Crystal record: NbNi4Al (F-43m)

This crystal was modelled from NbCo4Al (F-43m) by replacing Co by Ni.

We optimised the atoms and lattice with plane-wave r2SCAN in our DFT code, keeping the symmetry. For comparison we relaxed it with the hybrid HSE06 (our DFT code) and PBEsol (our DFT code).

Computing times, on virtual CPUs of a shared AMD EPYC server
Method | k-points | One run
r2SCAN (our DFT code) | 10×10×10 | 37 s on 1 CPU
PBEsol (our DFT code) | 10×10×10 | 23 s on 1 CPU
MS-PBEl (VASP) | 10×10×10 | not given
r2SCAN (our DFT code, second run) | 10×10×10 | 87 s on 1 CPU
HSE06 (our DFT code) | 8×8×8 | 1.8 min on 4 CPUs
RPA@r2SCAN (VASP) | n/a | not given
One run is the wall time to compute the 6-atom cell from scratch, at fixed geometry with those k-points, plus any analysis of its bands, orbitals and charges, which differs between methods. The RPA's time for a cell covers about twenty starts of its program, on the primitive cell and several k-meshes, which count as one run.

The properties listed below are for a state with no moment on Ni. HSE06 tends to make a metal's bands too wide and its moments too large, so a GGA is often nearer to measurement. The density of states is a broadened average over interpolated bands, and can be 20% or more from the value at the Fermi level itself.

The crystal is cubic (F-43m). Its primitive cell in extended XYZ format, in Å:
6
Lattice="0 3.3183 3.3183 3.3183 0 3.3183 3.3183 3.3183 0" pbc="T T T"
Al 4.977 4.977 4.977
Ni 4.147 2.49 4.147
Ni 4.147 4.147 2.49
Ni 2.49 2.49 2.49
Ni 2.49 4.147 4.147
Nb 0 0 0

Property | r2SCAN | HSE06 | PBEsol
Formation energy (eV/atom) | −0.300 | −0.202 | −0.330
Volume per atom (Å³) | 12.18 | 12.13 | 12.08
Bulk modulus (GPa) | 215 | 210 | 216
Density of states at E_F (states/eV per atom) | 0.99 | 0.80 | 1.04
Shear modulus (GPa) | 90 | 62 | 91
Debye temperature from elasticity (K) | 484 | 405 | 486

It has no band gap in r2SCAN, and the states at the Fermi level are mainly Ni d. It has none in HSE06 either.

At 0 K, PBEsol finds it unstable, with imaginary vibration at the zone centre (down to 80i cm⁻¹). The RPA's numerical error is about 5 meV per atom in a crystal with a clear gap and 15 in one without, or at times three times that, so it doesn't resolve smaller differences. Its formation energies count from magnetic elements whose own energies can be 0.1 to 0.2 eV per atom off. In RPA@r2SCAN (VASP), at the r2SCAN geometry, this crystal's formation energy from the elements is −0.276 eV/atom.